Relaxed structures: GeSi2O6

Shear strain was applied to GeSi2O6 between [100] and [010]. The strain is the decrease of the right angle between them, in hundredths of a radian. Indices refer to the conventional cell of the ordered crystal (C2). On the hexagonal axes of the simpler crystal in which Si and Ge aren't told apart, [010] is of the type <11-20> and [100] is of the type <10-10>. Only the atoms relaxed in the strained cells.

GeSi2O6 (C2), +1.5% shear strain between [100] and [010], relaxed in PBE (VASP):
9
Lattice="4.3849 -2.4696 -0.0008 4.4224 2.5357 -0.0008 -0.0658 -0.0005 5.5752" pbc="T T T"
Ge 4.402 0.179 0.006
O 5.643 1.222 0.67
O 3.778 -0.862 1.274
Si 2.329 -1.317 1.876
O 6.917 -0.269 2.516
O 1.855 -0.295 3.058
Si 6.402 -1.276 3.693
O 4.945 -0.804 4.262
O 3.079 1.215 4.938

GeSi2O6 (C2), +3% shear strain between [100] and [010], relaxed in PBE (VASP):
9
Lattice="4.3661 -2.4366 -0.0008 4.4411 2.5688 -0.0008 -0.0658 -0.001 5.5752" pbc="T T T"
Ge 4.4 0.211 0.013
O 5.634 1.257 0.688
O 3.769 -0.857 1.255
Si 2.324 -1.305 1.873
O 6.933 -0.221 2.518
O 1.869 -0.275 3.056
Si 6.397 -1.223 3.691
O 4.937 -0.743 4.244
O 3.069 1.243 4.956

GeSi2O6 (C2), +4.5% shear strain between [100] and [010], relaxed in PBE (VASP):
9
Lattice="4.3474 -2.4035 -0.0008 4.4599 2.6018 -0.0008 -0.0658 -0.0015 5.5752" pbc="T T T"
Ge 4.398 0.243 0.021
O 5.627 1.29 0.705
O 3.759 -0.851 1.236
Si 2.318 -1.292 1.871
O 6.95 -0.173 2.522
O 1.881 -0.254 3.053
Si 6.392 -1.169 3.688
O 4.929 -0.681 4.226
O 3.059 1.269 4.972
